Relaxed structures: HgZnO2

Films of HgZnO2 with (11-20) faces were cut to different thicknesses. Each has the bulk's composition, and bare surfaces. Indices refer to the conventional cell of the ordered crystal (P3m1). The in-plane lattice was held at the bulk's, and all atoms relaxed.

The (11-20) surface of HgZnO2 (P3m1), 5.0 Å film, relaxed in PBEsol (Quantum ESPRESSO):
12
Lattice="5.9206 0 0 0 5.7584 0 0 0 16.3345" pbc="T T F"
O 1.095 2.754 6.366
Hg 5.551 4.102 6.495
O 3.761 5.029 6.617
Zn 2.699 3.494 6.798
Zn 2.99 0.373 8.167
Hg 5.72 1.374 8.167
O 3.696 2.216 8.167
O 1.156 5.589 8.167
Zn 2.699 3.494 9.536
O 3.761 5.029 9.718
Hg 5.551 4.102 9.839
O 1.095 2.754 9.968

The (11-20) surface of HgZnO2 (P3m1), 6.7 Å film, relaxed in PBEsol (Quantum ESPRESSO):
16
Lattice="5.9206 0 0 0 5.7584 0 0 0 18.0018" pbc="T T F"
O 1.06 2.788 6.335
Hg 5.513 4.122 6.513
O 3.709 4.996 6.671
Zn 2.653 3.443 6.958
Zn 2.992 0.336 8.145
Hg 5.753 1.462 8.092
O 3.695 2.193 8.158
O 1.14 5.613 8.172
O 1.14 2.734 9.83
O 3.695 5.072 9.844
Zn 2.992 3.216 9.857
Hg 5.753 4.341 9.91
Zn 2.653 0.563 11.044
O 3.709 2.117 11.331
Hg 5.513 1.242 11.489
O 1.06 5.667 11.666

The (11-20) surface of HgZnO2 (P3m1), 8.3 Å film, relaxed in PBEsol (Quantum ESPRESSO):
20
Lattice="5.9206 0 0 0 5.7584 0 0 0 19.669" pbc="T T F"
O 1.051 2.781 6.332
Hg 5.498 4.113 6.509
O 3.702 4.995 6.697
Zn 2.639 3.449 6.952
Hg 5.74 1.489 8.097
O 1.108 5.615 8.075
Zn 2.967 0.303 8.219
O 3.664 2.174 8.187
O 1.104 2.767 9.835
Zn 2.991 3.137 9.835
Hg 5.784 4.48 9.835
O 3.675 5.04 9.835
Zn 2.967 0.303 11.451
O 3.664 2.174 11.482
Hg 5.74 1.489 11.572
O 1.108 5.615 11.594
Zn 2.639 3.449 12.717
O 3.702 4.995 12.972
Hg 5.498 4.113 13.16
O 1.051 2.781 13.337

The (11-20) surface of HgZnO2 (P3m1), 10.0 Å film, relaxed in PBEsol (Quantum ESPRESSO):
24
Lattice="5.9206 0 0 0 5.7584 0 0 0 21.3363" pbc="T T F"
O 1.032 2.785 6.304
Hg 5.473 4.105 6.514
O 3.676 4.972 6.731
Zn 2.609 3.421 6.995
Hg 5.719 1.487 8.051
O 1.101 5.618 8.077
Zn 2.962 0.288 8.245
O 3.647 2.158 8.205
O 1.09 2.793 9.713
Zn 2.981 3.103 9.892
Hg 5.823 4.575 9.87
O 3.663 5.004 9.867
Zn 2.981 0.224 11.444
Hg 5.823 1.696 11.467
O 3.663 2.124 11.47
O 1.09 5.672 11.623
Zn 2.962 3.167 13.091
O 3.647 5.037 13.131
O 1.101 2.738 13.259
Hg 5.719 4.367 13.285
Zn 2.609 0.541 14.341
O 3.676 2.093 14.605
Hg 5.473 1.226 14.822
O 1.032 5.665 15.032
